Relaxed structures: Sc2C

In Sc2C, every Sc atom was replaced by Zr or Lu. Each began in the structure of Sc2C, and the atoms and the lattice relaxed within its symmetry.

Sc2C (P-3m1), relaxed in LDA (GPAW):
{"group": "P-3m1", "cell": {"a": 3.253, "c": 5.561}, "sites": [["C", "1a", 0, 0, 0], ["Sc", "2d", "1/3", "2/3", 0.2175]]}

Sc2C (P-3m1), relaxed in rMS-RPBEl (VASP):
{"group": "P-3m1", "cell": {"a": 3.361, "c": 5.698}, "sites": [["C", "1a", 0, 0, 0], ["Sc", "2d", "1/3", "2/3", 0.2175]]}

Zr2C (P-3m1), relaxed in LDA (GPAW):
{"group": "P-3m1", "cell": {"a": 3.261, "c": 5.344}, "sites": [["C", "1a", 0, 0, 0], ["Zr", "2d", "1/3", "2/3", 0.2346]]}

Zr2C (P-3m1), relaxed in rMS-RPBEl (VASP):
{"group": "P-3m1", "cell": {"a": 3.329, "c": 5.46}, "sites": [["C", "1a", 0, 0, 0], ["Zr", "2d", "1/3", "2/3", 0.2318]]}

Lu2C (P-3m1), relaxed in r2SCAN (VASP):
{"group": "P-3m1", "cell": {"a": 3.488, "c": 5.959}, "sites": [["C", "1a", 0, 0, 0], ["Lu", "2d", "1/3", "2/3", 0.2204]]}

Lu2C (P-3m1), relaxed in PBEsol (VASP):
{"group": "P-3m1", "cell": {"a": 3.441, "c": 5.9}, "sites": [["C", "1a", 0, 0, 0], ["Lu", "2d", "1/3", "2/3", 0.2213]]}

Lu2C (P-3m1), relaxed in LDA (GPAW):
{"group": "P-3m1", "cell": {"a": 3.395, "c": 5.817}, "sites": [["C", "1a", 0, 0, 0], ["Lu", "2d", "1/3", "2/3", 0.2222]]}

Lu2C (P-3m1), relaxed in rMS-RPBEl (VASP):
{"group": "P-3m1", "cell": {"a": 3.505, "c": 6.002}, "sites": [["C", "1a", 0, 0, 0], ["Lu", "2d", "1/3", "2/3", 0.2173]]}

Lu2C (P-3m1), relaxed in HSE06 (VASP):
{"group": "P-3m1", "cell": {"a": 3.515, "c": 6.005}, "sites": [["C", "1a", 0, 0, 0], ["Lu", "2d", "1/3", "2/3", 0.2192]]}

Lu2C (P-3m1), held on the lattice of Sc2C, relaxed in r2SCAN (VASP):
{"group": "P-3m1", "cell": {"a": 3.329, "c": 5.664}, "sites": [["C", "1a", 0, 0, 0], ["Lu", "2d", "1/3", "2/3", 0.2319]]}

Lu2C (P-3m1), held on the lattice of Sc2C, relaxed in PBEsol (VASP):
{"group": "P-3m1", "cell": {"a": 3.291, "c": 5.627}, "sites": [["C", "1a", 0, 0, 0], ["Lu", "2d", "1/3", "2/3", 0.2329]]}

Lu2C (P-3m1), held on the lattice of Sc2C, relaxed in LDA (GPAW):
{"group": "P-3m1", "cell": {"a": 3.253, "c": 5.561}, "sites": [["C", "1a", 0, 0, 0], ["Lu", "2d", "1/3", "2/3", 0.2338]]}

Lu2C (P-3m1), held on the lattice of Sc2C, relaxed in rMS-RPBEl (VASP):
{"group": "P-3m1", "cell": {"a": 3.361, "c": 5.698}, "sites": [["C", "1a", 0, 0, 0], ["Lu", "2d", "1/3", "2/3", 0.2314]]}

Lu2C (P-3m1), held on the lattice of Sc2C, relaxed in HSE06 (VASP):
{"group": "P-3m1", "cell": {"a": 3.324, "c": 5.653}, "sites": [["C", "1a", 0, 0, 0], ["Lu", "2d", "1/3", "2/3", 0.2324]]}
